Crystal record: Mg2B (P42/mnm)

This crystal was built from Ag2B (Pnnm; itself made from Pd2B by substitution) by replacing Ag by Mg.

Structure relaxed by PBE in the program VASP. Relaxed separately: the machine-learned potential PET-MAD-S 1.6.

Computing times, on virtual CPUs of a shared server
Method | k-points | One run
PBE (VASP) | 7×7×10 | 51 s on 1 CPU
PET-MAD-S 1.6 | n/a | under 1 s on 1 CPU
One run is the wall time to compute the 6-atom cell from scratch, at fixed geometry with those k-points, plus any analysis of its bands, orbitals and charges, which differs between methods.

The cell's proportions changed by 33% as it relaxed. A machine-learned potential finds that this structure, once disturbed, distorts and gains at least 145 meV per atom. The density of states is a broadened average over interpolated bands, and can be 20% or more from the value at the Fermi level itself.

The crystal is tetragonal (P42/mnm). Its primitive cell in POSCAR format:
Mg2B
1.0
5.7837 0 0
0 5.7833 0
0 0 3.1596
B Mg
2 4
Direct
0.5 0.5 0.5
0 0 0
0.7858 0.2141 0.5
0.2142 0.7859 0.5
0.7142 0.7141 0
0.2858 0.2859 0

Property | PBE | PET-MAD-S 1.6
Formation energy (eV/atom) | 0.377 | 0.379
Volume per atom (Å³) | 17.61 | 17.87
Bulk modulus (GPa) | n/a | 58
Density of states at E_F (states/eV per atom) | 0.36 | n/a

It has no band gap in PBE, and the states at the Fermi level are mainly B p.

At 0 K, PET-MAD-S 1.6 finds it unstable, with imaginary vibration in a supercell of 12 atoms (down to 160i cm⁻¹). In PBE it is unstable against its elements.